Tetragonal TiPd2Co from first principles

This crystal was built from HfIr2Co (P4/mmm) by replacing Ir by Pd, then replacing Hf by Ti.

The geometry is from PBEsol (VASP, 450 eV cutoff) under symmetry constraints. Single-point runs followed with SCAN+rVV10 (VASP). Values from the machine-learned potential MACE-MPA-0 follow a separate relaxation.

Computing times, on virtual CPUs of a shared Intel Xeon server
Method | k-points | One run
PBEsol (VASP) | 10×10×10 | not given
SCAN+rVV10 (VASP) | 10×10×10 | not given
MS2 (VASP) | 10×10×10 | not given
RPA@PBEsol (VASP) | n/a | not given
MACE-MPA-0 | n/a | under 1 s on 1 CPU
PBEsol+DMFT (w2dynamics) | 16×16×16 | 19 min on 8 CPUs
One run is the wall time to compute the 4-atom cell from scratch, at fixed geometry with those k-points, plus any analysis of its bands, orbitals and charges, which differs between methods. The RPA's time for a cell covers about twenty starts of its program, on the primitive cell and several k-meshes, which count as one run. DMFT's k-points and times are for primitive cells, which can have fewer atoms, and one run covers its bands and all the iterations of its loop.

The anisotropy is the energy with the spins across an axis, as a mean over such directions, less that with them along it. Here that axis is the crystal's main axis of symmetry. It is the spin-orbit part alone, with no dipolar or shape energy, for a perfectly ordered crystal at 0 K, from the magnetic force theorem on a finer k-mesh than the one listed (in the first method, 17×17×17). In tests on 17 metals, PBEsol gave the measured sign for 16, but came within a factor of two for only 10. SCAN+rVV10 is the meta-GGA SCAN with nonlocal correlation for dispersion forces. Bulk TiPd2Co was computed with parallel spins. At its relaxed geometry under PBEsol, the lower of two antiparallel starts ends about 25 meV per magnetic atom higher, and no other order was tried.

Tetragonal, P4/mmm (No. 123), with a = 3.761 Å, c = 3.788 Å
Co 1c (1/2, 1/2, 0)
Ti 1a (0, 0, 0)
Pd 2e (0, 1/2, 1/2)

At 0 K, PBEsol finds no imaginary vibration at the zone centre. The RPA's numerical error is about 5 meV per atom in a crystal with a clear gap and 15 in one without (40 in a magnetic metal), or at times three times that, so it doesn't resolve smaller differences. Its formation energies count from magnetic elements whose own energies can be 0.1 to 0.2 eV per atom off. In RPA@PBEsol (VASP), at the PBEsol geometry and so with some strain energy, this crystal's formation energy from the elements is −0.465 eV/atom.

Formation energy (eV/atom): PBEsol gives −0.479, MACE-MPA-0 gives −0.452
Spin moment per atom (μB): PBEsol gives 0.19, SCAN+rVV10 gives 0.21
Volume per atom (Å³): PBEsol gives 13.39, MACE-MPA-0 gives 14.03
Magnetocrystalline anisotropy (positive for an easy axis), in meV/atom: PBEsol gives −0.013
Magnetocrystalline anisotropy per volume (positive for an easy axis), in MJ/m³: PBEsol gives −0.15

It has no band gap in PBEsol, and the states at the Fermi level are mainly Co d and Pd d. Dynamical mean-field theory (PBEsol+DMFT in w2dynamics; U = 7.3 eV and J = 0.88 eV on Co d; U = 5.1 eV and J = 0.7 eV on Pd d; U = 3.7 eV and J = 0.57 eV on Ti d) describes the paramagnet at 600 K. Such results depend on U and J. The paramagnet is a Fermi liquid. It has a mass enhancement of 1.9 and no large unscreened d moment.